Relaxed structures: V7Al

In V7Al, one Al atom in 4 was replaced by Si or Zn. All runs used one cell of 32 atoms, in which the atoms and the lattice relaxed.

V7Al (R-3m), relaxed in r2SCAN:
{"group": "R-3m", "cell": {"a": 8.518, "c": 10.324}, "sites": [["Al", "6c", 0, 0, 0.3716], ["V", "6c", 0, 0, 0.1198], ["V", "18h", 0.0056, 0.5028, 0.8724], ["V", "18h", 0.0068, 0.5034, 0.6245]]}

V7Al (R-3m), relaxed in PBEsol:
{"group": "R-3m", "cell": {"a": 8.438, "c": 10.289}, "sites": [["Al", "6c", 0, 0, 0.3715], ["V", "6c", 0, 0, 0.1202], ["V", "18h", 0.0063, 0.5032, 0.8724], ["V", "18h", 0.0068, 0.5034, 0.6244]]}

Si substituting for Al in V7Al (R-3m), 1 in 4, relaxed in r2SCAN:
{"group": "R3m", "cell": {"a": 8.481, "c": 20.667}, "sites": [["Al", "3a", 0, 0, 0.3136], ["Al", "3a", 0, 0, 0.6857], ["Al", "3a", 0, 0, 0.8137], ["Si", "3a", 0, 0, 0.1839], ["V", "3a", 0, 0, 0.0609], ["V", "3a", 0, 0, 0.44], ["V", "3a", 0, 0, 0.5599], ["V", "3a", 0, 0, 0.9395], ["V", "9b", 0, 0.5, 0.5635], ["V", "9b", 0.0058, 0.5029, 0.0638], ["V", "9b", 0.006, 0.503, 0.6874], ["V", "9b", 0.0063, 0.5031, 0.1876], ["V", "9b", 0.1678, 0.3356, 0.1466], ["V", "9b", 0.1693, 0.3386, 0.2698], ["V", "9b", 0.1703, 0.3407, 0.6454], ["V", "9b", 0.1704, 0.3409, 0.7703]]}

Si substituting for Al in V7Al (R-3m), 1 in 4, relaxed in PBEsol:
{"group": "R3m", "cell": {"a": 8.405, "c": 20.597}, "sites": [["Al", "3a", 0, 0, 0.3134], ["Al", "3a", 0, 0, 0.6858], ["Al", "3a", 0, 0, 0.8138], ["Si", "3a", 0, 0, 0.1835], ["V", "3a", 0, 0, 0.0609], ["V", "3a", 0, 0, 0.4397], ["V", "3a", 0, 0, 0.5603], ["V", "3a", 0, 0, 0.9393], ["V", "9b", 0.0004, 0.5002, 0.5635], ["V", "9b", 0.0062, 0.5031, 0.6874], ["V", "9b", 0.0064, 0.5032, 0.1877], ["V", "9b", 0.0067, 0.5033, 0.0639], ["V", "9b", 0.168, 0.3359, 0.1466], ["V", "9b", 0.1698, 0.3397, 0.2699], ["V", "9b", 0.1703, 0.3406, 0.6453], ["V", "9b", 0.1709, 0.3418, 0.7702]]}

Zn substituting for Al in V7Al (R-3m), 1 in 4, relaxed in r2SCAN:
{"group": "R3m", "cell": {"a": 8.524, "c": 20.536}, "sites": [["Al", "3a", 0, 0, 0.3127], ["Al", "3a", 0, 0, 0.6854], ["Al", "3a", 0, 0, 0.8141], ["V", "3a", 0, 0, 0.0607], ["V", "3a", 0, 0, 0.4399], ["V", "3a", 0, 0, 0.5594], ["V", "3a", 0, 0, 0.94], ["V", "9b", 0.0046, 0.5023, 0.0639], ["V", "9b", 0.0049, 0.5025, 0.5641], ["V", "9b", 0.0062, 0.5031, 0.1877], ["V", "9b", 0.0078, 0.5039, 0.6882], ["V", "9b", 0.1687, 0.3375, 0.7692], ["V", "9b", 0.1701, 0.3403, 0.6456], ["V", "9b", 0.1703, 0.3406, 0.2695], ["V", "9b", 0.1704, 0.3409, 0.1454], ["Zn", "3a", 0, 0, 0.1869]]}

Zn substituting for Al in V7Al (R-3m), 1 in 4, relaxed in PBEsol:
{"group": "R3m", "cell": {"a": 8.448, "c": 20.454}, "sites": [["Al", "3a", 0, 0, 0.3127], ["Al", "3a", 0, 0, 0.6852], ["Al", "3a", 0, 0, 0.8142], ["V", "3a", 0, 0, 0.0609], ["V", "3a", 0, 0, 0.4396], ["V", "3a", 0, 0, 0.5594], ["V", "3a", 0, 0, 0.9399], ["V", "9b", 0.0053, 0.5027, 0.0639], ["V", "9b", 0.0055, 0.5028, 0.5641], ["V", "9b", 0.0062, 0.5031, 0.1878], ["V", "9b", 0.0073, 0.5036, 0.6882], ["V", "9b", 0.1692, 0.3384, 0.7693], ["V", "9b", 0.1701, 0.3401, 0.1454], ["V", "9b", 0.1703, 0.3405, 0.6455], ["V", "9b", 0.1705, 0.341, 0.2695], ["Zn", "3a", 0, 0, 0.1869]]}
